Computed properties of Ta2Mo4C5 (P1)

This crystal was built from Nb6C5 (C2/m) by replacing Nb by Mo, then replacing 33.3% of the Mo by Ta in an ordered pattern.

Method
The geometry is from r2SCAN (our DFT code, 500 eV cutoff). Single-point runs followed with the hybrid HSE06 (our DFT code). Values from the machine-learned potential PET-MAD-S 1.6 follow a separate relaxation.

Computing times, on virtual CPUs of a shared AMD EPYC server
Method | k-points | One run
r2SCAN (our DFT code) | 8×8×7 | 2.5 min on 2 CPUs
r2SCAN (VASP) | 8×8×7 | not given
r2SCAN+rVV10 (our DFT code) | 8×8×7 | 2.7 min on 1 CPU
HSE06 (our DFT code) | 8×8×7 | 2.4 min on 8 CPUs
PET-MAD-S 1.6 | n/a | under 1 s on 1 CPU
One run is the wall time to compute the 11-atom cell from scratch, at fixed geometry with those k-points, plus any analysis of its bands, orbitals and charges, which differs between methods.

The formation energy's elemental references include diamond-cubic C. HSE06 tends to make a metal's bands too wide and its moments too large, so a GGA is often nearer to measurement. The density of states is a broadened average over interpolated bands, and can be 20% or more from the value at the Fermi level itself.

Structure
The crystal is triclinic (P1). Its primitive cell in extended XYZ format, in Å:
11
Lattice="2.66 -4.6849 -0.0031 2.7351 4.7282 -0.0219 -1.8218 -0.0245 5.0223" pbc="T T T"
C 2.71 4.693 0.036
C 0.89 -1.497 4.983
C 0.905 1.519 4.948
C 1.818 -3.166 2.512
C 1.845 3.133 2.487
Mo -0.23 0.021 3.883
Mo 0.842 1.657 1.151
Mo 2.749 1.735 3.829
Mo 0.873 -1.694 1.218
Ta 3.672 0.044 1.175
Ta 2.706 -1.649 3.765

Properties
Property | r2SCAN | HSE06 | PET-MAD-S 1.6
Formation energy (eV/atom) | −0.276 | n/a | −0.286
Volume per atom (Å³) | 11.57 | n/a | 11.59
Bulk modulus (GPa) | n/a | n/a | 206
Density of states within 0.4 eV of E_F (states/eV per atom) | 0.43 | 0.34 | n/a

It has no band gap in r2SCAN, and the states at the Fermi level are mainly Mo d. It has none in HSE06 either.

Stability
At 0 K, PET-MAD-S 1.6 finds no imaginary vibration at the zone centre. Its r2SCAN energy of mixing from Mo6C5 and Ta6C5 in the C2/m structure is −14 meV/atom.